Relaxed structures: MoN

One point defect at a time was put into strained MoN: N vacancy; Mo vacancy (site 1 of 2); O interstitial. The perfect cell has 32 atoms. Its lattice was held, and the atoms relaxed.

A neutral N vacancy in MoN (P63/mmc), under -0.8% of biaxial strain in the (0001) plane, 32-atom cell, relaxed in PBEsol:
{"group": "P3m1", "cell": {"a": 5.617, "c": 11.353}, "sites": [["Mo", "1b", "1/3", "2/3", 0.0001], ["Mo", "1b", "1/3", "2/3", 0.2502], ["Mo", "1b", "1/3", "2/3", 0.4983], ["Mo", "1b", "1/3", "2/3", 0.749], ["Mo", "3d", 0.3328, 0.1664, 0.7498], ["Mo", "3d", 0.3329, 0.1665, 0.0006], ["Mo", "3d", 0.3332, 0.1666, 0.2514], ["Mo", "3d", 0.3344, 0.1672, 0.5], ["N", "1a", 0, 0, 0.1335], ["N", "1c", "2/3", "1/3", 0.6278], ["N", "1c", "2/3", "1/3", 0.872], ["N", "3d", 0.002, 0.501, 0.1283], ["N", "3d", 0.1659, 0.3318, 0.6277], ["N", "3d", 0.1666, 0.3332, 0.8704], ["N", "3d", 0.5007, 0.0014, 0.3712]]}

A neutral N vacancy in MoN (P63/mmc), under -0.8% of biaxial strain in the (0001) plane, 32-atom cell, relaxed in r2SCAN:
{"group": "P3m1", "cell": {"a": 5.617, "c": 11.476}, "sites": [["Mo", "1b", "1/3", "2/3", 0.0005], ["Mo", "1b", "1/3", "2/3", 0.2504], ["Mo", "1b", "1/3", "2/3", 0.4979], ["Mo", "1b", "1/3", "2/3", 0.7488], ["Mo", "3d", 0.3321, 0.1661, 0.4994], ["Mo", "3d", 0.3325, 0.1663, 0.2516], ["Mo", "3d", 0.333, 0.1665, 0.7497], ["Mo", "3d", 0.3333, 0.1666, 0.0009], ["N", "1a", 0, 0, 0.1339], ["N", "1c", "2/3", "1/3", 0.6285], ["N", "1c", "2/3", "1/3", 0.8703], ["N", "3d", 0.0024, 0.5012, 0.1291], ["N", "3d", 0.1658, 0.3316, 0.6291], ["N", "3d", 0.1667, 0.3333, 0.869], ["N", "3d", 0.5007, 0.0014, 0.3707]]}

A neutral Mo vacancy (site 1 of 2) in MoN (P63/mmc), under -0.8% of biaxial strain in the (0001) plane, 32-atom cell, relaxed in PBEsol:
{"group": "P-6m2", "cell": {"a": 5.617, "c": 11.353}, "sites": [["Mo", "1b", 0, 0, 0.5], ["Mo", "2g", 0, 0, 0.2357], ["Mo", "3j", 0.0024, 0.5012, 0], ["Mo", "3k", 0.5006, 0.0011, 0.5], ["Mo", "6n", 0.5009, 0.0018, 0.2479], ["N", "2h", "1/3", "2/3", 0.3788], ["N", "2i", "2/3", "1/3", 0.1169], ["N", "6n", 0.1668, 0.3336, 0.1236], ["N", "6n", 0.3335, 0.1667, 0.3805]]}

A neutral Mo vacancy (site 1 of 2) in MoN (P63/mmc), under -0.8% of biaxial strain in the (0001) plane, 32-atom cell, relaxed in r2SCAN:
{"group": "P-6m2", "cell": {"a": 5.617, "c": 11.476}, "sites": [["Mo", "1b", 0, 0, 0.5], ["Mo", "2g", 0, 0, 0.2337], ["Mo", "3j", 0.0021, 0.5011, 0], ["Mo", "3k", 0.5006, 0.0013, 0.5], ["Mo", "6n", 0.5028, 0.0057, 0.2476], ["N", "2h", "1/3", "2/3", 0.3793], ["N", "2i", "2/3", "1/3", 0.1156], ["N", "6n", 0.1671, 0.3341, 0.1238], ["N", "6n", 0.3338, 0.1669, 0.382]]}

A neutral O interstitial in MoN (P63/mmc), under -0.8% of biaxial strain in the (0001) plane, 32-atom cell, relaxed in PBEsol:
{"group": "P3m1", "cell": {"a": 5.617, "c": 11.353}, "sites": [["Mo", "1c", "2/3", "1/3", 0.0007], ["Mo", "1c", "2/3", "1/3", 0.2464], ["Mo", "1c", "2/3", "1/3", 0.4979], ["Mo", "1c", "2/3", "1/3", 0.7474], ["Mo", "3d", 0.165, 0.3301, 0.243], ["Mo", "3d", 0.168, 0.3359, 0.9989], ["Mo", "3d", 0.173, 0.346, 0.7576], ["Mo", "3d", 0.1843, 0.3686, 0.4846], ["N", "1a", 0, 0, 0.6718], ["N", "1a", 0, 0, 0.8801], ["N", "1b", "1/3", "2/3", 0.1265], ["N", "1b", "1/3", "2/3", 0.3575], ["N", "3d", 0.0029, 0.5014, 0.6251], ["N", "3d", 0.3339, 0.1669, 0.366], ["N", "3d", 0.3342, 0.1671, 0.1245], ["N", "3d", 0.5032, 0.0065, 0.8726], ["O", "1a", 0, 0, 0.5548]]}

A neutral O interstitial in MoN (P63/mmc), under -0.8% of biaxial strain in the (0001) plane, 32-atom cell, relaxed in r2SCAN:
{"group": "P3m1", "cell": {"a": 5.617, "c": 11.476}, "sites": [["Mo", "1c", "2/3", "1/3", 0.0008], ["Mo", "1c", "2/3", "1/3", 0.2464], ["Mo", "1c", "2/3", "1/3", 0.4983], ["Mo", "1c", "2/3", "1/3", 0.7473], ["Mo", "3d", 0.1648, 0.3296, 0.243], ["Mo", "3d", 0.1693, 0.3386, 0.9989], ["Mo", "3d", 0.1728, 0.3456, 0.7578], ["Mo", "3d", 0.1847, 0.3694, 0.4844], ["N", "1a", 0, 0, 0.6716], ["N", "1a", 0, 0, 0.8802], ["N", "1b", "1/3", "2/3", 0.1278], ["N", "1b", "1/3", "2/3", 0.3572], ["N", "3d", 0.003, 0.5015, 0.6258], ["N", "3d", 0.3336, 0.1668, 0.3652], ["N", "3d", 0.3339, 0.1669, 0.1249], ["N", "3d", 0.5032, 0.0065, 0.8717], ["O", "1a", 0, 0, 0.5554]]}
